MgVH6 (R-3m)

This crystal was built from MgVF6 (R-3) by replacing F by H.

How was it computed?
We optimised the atoms and lattice with plane-wave r2SCAN in VASP, keeping the symmetry. For comparison we relaxed it with PBEsol (VASP).

Computing times, on virtual CPUs of a shared Intel Xeon server
Method | k-points | One run
r2SCAN (VASP) | 9×9×9 | not given
PBEsol (VASP) | 9×9×9 | not given
RPA@PBEsol (VASP) | n/a | not given
PBEsol+DMFT (w2dynamics) | 10×10×10 | 5.1 min on 8 CPUs
One run is the wall time to compute the 8-atom cell from scratch, at fixed geometry with those k-points, plus any analysis of its bands, orbitals and charges, which differs between methods. The RPA's time for a cell covers about twenty starts of its program, on the primitive cell and several k-meshes, which count as one run. DMFT's k-points and times are for primitive cells, which can have fewer atoms, and one run covers its bands and all the iterations of its loop.

An atom moved by 0.9 Å as the cell relaxed, so its bonds may not be those that it was built with. The cell's proportions changed by 49% as it relaxed. A machine-learned potential finds that this structure, once disturbed, distorts and gains at least 382 meV per atom. r2SCAN tends to overstate a metal's moments. The density of states is a broadened average over interpolated bands, and can be 20% or more from the value at the Fermi level itself. The spins were started parallel, and another order may lie lower.

Where are the atoms?
The crystal is trigonal (R-3m). Its primitive cell in extended XYZ format, in Å:
8
Lattice="1.916 1.1062 4.5633 -1.916 1.1062 4.5633 0 -2.2124 4.5633" pbc="T T T"
H -0.982 -0.567 5.547
H 0.982 0.567 8.143
H 0 1.134 5.547
H 0 -1.134 8.143
H 0.982 -0.567 5.547
H -0.982 0.567 8.143
Mg 0 0 0
V 0 0 6.845

What does the calculation predict?
Property | r2SCAN | PBEsol
Formation energy (eV/atom) | 0.317 | 0.250
Spin moment per atom (μB) | 0.17 | 0.02
Volume per atom (Å³) | 7.25 | 6.64
Density of states at E_F (states/eV per atom) | 0.32 | 0.30

It has no band gap in r2SCAN, and the states at the Fermi level are mainly V d. The hybrid HSE06 in the program VASP has no result, as it failed a test of convergence. Dynamical mean-field theory (PBEsol+DMFT in w2dynamics; U = 5.8 eV and J = 0.64 eV on V d) describes the paramagnet at 600 K. Such results depend on U and J. The paramagnet is a metal whose quasiparticles are damped, so its mass enhancement is rough. It has a mass enhancement of 2.5 and unscreened d moments of up to 1.2 μB.

What is known of its stability?
In r2SCAN it is unstable against its elements. The RPA's numerical error is about 5 meV per atom in a crystal with a clear gap and 15 in one without (40 in a magnetic metal), or at times three times that, so it doesn't resolve smaller differences. In RPA@PBEsol (VASP), at the r2SCAN geometry and so with some strain energy, this crystal's formation energy from the elements is 0.413 eV/atom.